Relaxed structures: TiWN

In TiWN, every Ti atom was replaced by V, Zr or Ru. Each began in the structure of TiWN, and the atoms and the lattice relaxed within its symmetry.

TiWN (Imma), relaxed in PBEsol (our DFT code):
{"group": "Imma", "cell": {"a": 4.19, "b": 4.245, "c": 7.93}, "sites": [["N", "4e", 0, 0.25, 0.1216], ["Ti", "4e", 0, 0.25, 0.3782], ["W", "4e", 0, 0.25, 0.8558]]}

TiWN (Imma), relaxed in LDA (VASP):
{"group": "Imma", "cell": {"a": 4.167, "b": 4.225, "c": 7.876}, "sites": [["N", "4e", 0, 0.25, 0.1217], ["Ti", "4e", 0, 0.25, 0.3793], ["W", "4e", 0, 0.25, 0.8545]]}

TiWN (Imma), relaxed in BEEF-vdW (VASP):
{"group": "Imma", "cell": {"a": 4.243, "b": 4.296, "c": 7.999}, "sites": [["N", "4e", 0, 0.25, 0.1208], ["Ti", "4e", 0, 0.25, 0.3799], ["W", "4e", 0, 0.25, 0.8531]]}

TiWN (Imma), relaxed in r2SCAN+SOC (our DFT code):
{"group": "Imma", "cell": {"a": 4.216, "b": 4.282, "c": 7.947}, "sites": [["N", "4e", 0, 0.25, 0.1199], ["Ti", "4e", 0, 0.25, 0.379], ["W", "4e", 0, 0.25, 0.8526]]}

TiWN (Imma), relaxed in HSE06 (our DFT code):
{"group": "Imma", "cell": {"a": 4.195, "b": 4.272, "c": 7.896}, "sites": [["N", "4e", 0, 0.25, 0.1213], ["Ti", "4e", 0, 0.25, 0.3792], ["W", "4e", 0, 0.25, 0.8526]]}

VWN (Imma), relaxed in PBEsol (our DFT code):
{"group": "Imma", "cell": {"a": 4.076, "b": 4.171, "c": 7.822}, "sites": [["N", "4e", 0, 0.25, 0.1242], ["V", "4e", 0, 0.25, 0.3786], ["W", "4e", 0, 0.25, 0.8582]]}

VWN (Imma), relaxed in LDA (VASP):
{"group": "Imma", "cell": {"a": 4.051, "b": 4.157, "c": 7.789}, "sites": [["N", "4e", 0, 0.25, 0.1239], ["V", "4e", 0, 0.25, 0.3786], ["W", "4e", 0, 0.25, 0.8571]]}

VWN (Imma), relaxed in BEEF-vdW (VASP):
{"group": "Imma", "cell": {"a": 4.133, "b": 4.213, "c": 7.898}, "sites": [["N", "4e", 0, 0.25, 0.1232], ["V", "4e", 0, 0.25, 0.3807], ["W", "4e", 0, 0.25, 0.856]]}

VWN (Imma), relaxed in r2SCAN+SOC (our DFT code):
{"group": "Imma", "cell": {"a": 4.109, "b": 4.188, "c": 7.834}, "sites": [["N", "4e", 0, 0.25, 0.1219], ["V", "4e", 0, 0.25, 0.3806], ["W", "4e", 0, 0.25, 0.8545]]}

VWN (Imma), relaxed in HSE06 (our DFT code):
{"group": "Imma", "cell": {"a": 4.099, "b": 4.156, "c": 7.783}, "sites": [["N", "4e", 0, 0.25, 0.1224], ["V", "4e", 0, 0.25, 0.3816], ["W", "4e", 0, 0.25, 0.8531]]}

ZrWN (Imma), relaxed in PBEsol (our DFT code):
{"group": "Imma", "cell": {"a": 4.319, "b": 4.486, "c": 8.227}, "sites": [["N", "4e", 0, 0.25, 0.6365], ["W", "4e", 0, 0.25, 0.8991], ["Zr", "4e", 0, 0.25, 0.3688]]}

ZrWN (Imma), relaxed in LDA (VASP):
{"group": "Imma", "cell": {"a": 4.3, "b": 4.463, "c": 8.17}, "sites": [["N", "4e", 0, 0.25, 0.6363], ["W", "4e", 0, 0.25, 0.9002], ["Zr", "4e", 0, 0.25, 0.368]]}

ZrWN (Imma), relaxed in BEEF-vdW (VASP):
{"group": "Imma", "cell": {"a": 4.385, "b": 4.529, "c": 8.314}, "sites": [["N", "4e", 0, 0.25, 0.6368], ["W", "4e", 0, 0.25, 0.9015], ["Zr", "4e", 0, 0.25, 0.3683]]}

ZrWN (Imma), relaxed in r2SCAN+SOC (our DFT code):
{"group": "Imma", "cell": {"a": 4.366, "b": 4.512, "c": 8.255}, "sites": [["N", "4e", 0, 0.25, 0.6377], ["W", "4e", 0, 0.25, 0.902], ["Zr", "4e", 0, 0.25, 0.3684]]}

ZrWN (Imma), relaxed in HSE06 (our DFT code):
{"group": "Imma", "cell": {"a": 4.357, "b": 4.486, "c": 8.21}, "sites": [["N", "4e", 0, 0.25, 0.6366], ["W", "4e", 0, 0.25, 0.9021], ["Zr", "4e", 0, 0.25, 0.3686]]}

RuWN (Imma), unstable to distortion according to a learned potential, relaxed in PBEsol (our DFT code):
{"group": "Imma", "cell": {"a": 4.096, "b": 4.199, "c": 8.041}, "sites": [["N", "4e", 0, 0.25, 0.6212], ["Ru", "4e", 0, 0.25, 0.3628], ["W", "4e", 0, 0.25, 0.8873]]}

RuWN (Imma), unstable to distortion according to a learned potential, relaxed in LDA (VASP):
{"group": "Imma", "cell": {"a": 4.089, "b": 4.173, "c": 7.996}, "sites": [["N", "4e", 0, 0.25, 0.6207], ["Ru", "4e", 0, 0.25, 0.3624], ["W", "4e", 0, 0.25, 0.8877]]}

RuWN (Imma), unstable to distortion according to a learned potential, relaxed in BEEF-vdW (VASP):
{"group": "Imma", "cell": {"a": 4.134, "b": 4.268, "c": 8.147}, "sites": [["N", "4e", 0, 0.25, 0.6236], ["Ru", "4e", 0, 0.25, 0.3629], ["W", "4e", 0, 0.25, 0.8904]]}

RuWN (Imma), unstable to distortion according to a learned potential, relaxed in r2SCAN+SOC (our DFT code):
{"group": "Imma", "cell": {"a": 4.111, "b": 4.233, "c": 8.068}, "sites": [["N", "4e", 0, 0.25, 0.6231], ["Ru", "4e", 0, 0.25, 0.3624], ["W", "4e", 0, 0.25, 0.8918]]}

RuWN (Imma), unstable to distortion according to a learned potential, relaxed in HSE06 (our DFT code):
{"group": "Imma", "cell": {"a": 4.091, "b": 4.189, "c": 8.062}, "sites": [["N", "4e", 0, 0.25, 0.619], ["Ru", "4e", 0, 0.25, 0.3624], ["W", "4e", 0, 0.25, 0.8923]]}

ZrWN (Imma), held on the lattice of TiWN, relaxed in r2SCAN (our DFT code):
{"group": "Imma", "cell": {"a": 4.218, "b": 4.283, "c": 7.94}, "sites": [["N", "4e", 0, 0.25, 0.1153], ["W", "4e", 0, 0.25, 0.8478], ["Zr", "4e", 0, 0.25, 0.3882]]}

ZrWN (Imma), held on the lattice of TiWN, relaxed in PBEsol (our DFT code):
{"group": "Imma", "cell": {"a": 4.19, "b": 4.245, "c": 7.93}, "sites": [["N", "4e", 0, 0.25, 0.116], ["W", "4e", 0, 0.25, 0.8498], ["Zr", "4e", 0, 0.25, 0.3876]]}

ZrWN (Imma), held on the lattice of TiWN, relaxed in LDA (VASP):
{"group": "Imma", "cell": {"a": 4.168, "b": 4.226, "c": 7.875}, "sites": [["N", "4e", 0, 0.25, 0.1166], ["W", "4e", 0, 0.25, 0.8486], ["Zr", "4e", 0, 0.25, 0.389]]}

ZrWN (Imma), held on the lattice of TiWN, relaxed in BEEF-vdW (VASP):
{"group": "Imma", "cell": {"a": 4.243, "b": 4.296, "c": 7.999}, "sites": [["N", "4e", 0, 0.25, 0.1155], ["W", "4e", 0, 0.25, 0.8486], ["Zr", "4e", 0, 0.25, 0.3874]]}

ZrWN (Imma), held on the lattice of TiWN, relaxed in r2SCAN+SOC (our DFT code):
{"group": "Imma", "cell": {"a": 4.216, "b": 4.282, "c": 7.947}, "sites": [["N", "4e", 0, 0.25, 0.115], ["W", "4e", 0, 0.25, 0.848], ["Zr", "4e", 0, 0.25, 0.3878]]}

ZrWN (Imma), held on the lattice of TiWN, relaxed in HSE06 (our DFT code):
{"group": "Imma", "cell": {"a": 4.195, "b": 4.272, "c": 7.897}, "sites": [["N", "4e", 0, 0.25, 0.116], ["W", "4e", 0, 0.25, 0.8483], ["Zr", "4e", 0, 0.25, 0.3877]]}
